Relaxed structures: La2NiMnS6

Hydrostatic pressure was applied to La2NiMnS6. The atoms and the lattice relaxed at each pressure.

La2NiMnS6 (Fm-3m), at 2.5 GPa, spin-polarized, relaxed in PBEsol (VASP):
{"group": "Fm-3m", "cell": {"a": 8.96}, "sites": [["La", "8c", 0.25, 0.25, 0.25], ["Mn", "4b", 0, 0, 0.5], ["Ni", "4a", 0, 0, 0], ["S", "24e", 0, 0, 0.248]]}

La2NiMnS6 (Fm-3m), at 5 GPa, spin-polarized, relaxed in PBEsol (VASP):
{"group": "Fm-3m", "cell": {"a": 8.896}, "sites": [["La", "8c", 0.25, 0.25, 0.25], ["Mn", "4b", 0, 0, 0.5], ["Ni", "4a", 0, 0, 0], ["S", "24e", 0, 0, 0.248]]}

La2NiMnS6 (Fm-3m), at 7.5 GPa, spin-polarized, relaxed in PBEsol (VASP):
{"group": "Fm-3m", "cell": {"a": 8.838}, "sites": [["La", "8c", 0.25, 0.25, 0.25], ["Mn", "4b", 0, 0, 0.5], ["Ni", "4a", 0, 0, 0], ["S", "24e", 0, 0, 0.248]]}
